Relaxed structures: NiAgIn4

In NiAgIn4, every In atom was replaced by Al, Ga or Bi. Each began in the structure of NiAgIn4, and the atoms and the lattice relaxed within its symmetry.

NiAgIn4 (P4/mmm), relaxed in r2SCAN (VASP):
{"group": "P4/mmm", "cell": {"a": 4.426, "c": 6.638}, "sites": [["Ag", "1d", 0.5, 0.5, 0.5], ["In", "4i", 0, 0.5, 0.2275], ["Ni", "1a", 0, 0, 0]]}

NiAgIn4 (P4/mmm), relaxed in PBEsol (VASP):
{"group": "P4/mmm", "cell": {"a": 4.397, "c": 6.575}, "sites": [["Ag", "1d", 0.5, 0.5, 0.5], ["In", "4i", 0, 0.5, 0.2287], ["Ni", "1a", 0, 0, 0]]}

NiAgAl4 (P4/mmm), relaxed in r2SCAN (VASP):
{"group": "P4/mmm", "cell": {"a": 4.035, "c": 6.147}, "sites": [["Ag", "1d", 0.5, 0.5, 0.5], ["Al", "4i", 0, 0.5, 0.2191], ["Ni", "1a", 0, 0, 0]]}

NiAgAl4 (P4/mmm), relaxed in PBEsol (VASP):
{"group": "P4/mmm", "cell": {"a": 4.032, "c": 6.122}, "sites": [["Ag", "1d", 0.5, 0.5, 0.5], ["Al", "4i", 0, 0.5, 0.221], ["Ni", "1a", 0, 0, 0]]}

NiAgGa4 (P4/mmm), relaxed in PBEsol (VASP):
{"group": "P4/mmm", "cell": {"a": 4.005, "c": 6.216}, "sites": [["Ag", "1d", 0.5, 0.5, 0.5], ["Ga", "4i", 0, 0.5, 0.2196], ["Ni", "1a", 0, 0, 0]]}

NiAgBi4 (P4/mmm), relaxed in PBEsol (VASP):
{"group": "P4/mmm", "cell": {"a": 4.747, "c": 6.889}, "sites": [["Ag", "1d", 0.5, 0.5, 0.5], ["Bi", "4i", 0, 0.5, 0.2336], ["Ni", "1a", 0, 0, 0]]}

NiAgBi4 (P4/mmm), held on the lattice of NiAgIn4, relaxed in r2SCAN (VASP):
{"group": "P4/mmm", "cell": {"a": 4.425, "c": 6.638}, "sites": [["Ag", "1d", 0.5, 0.5, 0.5], ["Bi", "4i", 0, 0.5, 0.2341], ["Ni", "1a", 0, 0, 0]]}

NiAgBi4 (P4/mmm), held on the lattice of NiAgIn4, relaxed in PBEsol (VASP):
{"group": "P4/mmm", "cell": {"a": 4.397, "c": 6.575}, "sites": [["Ag", "1d", 0.5, 0.5, 0.5], ["Bi", "4i", 0, 0.5, 0.235], ["Ni", "1a", 0, 0, 0]]}
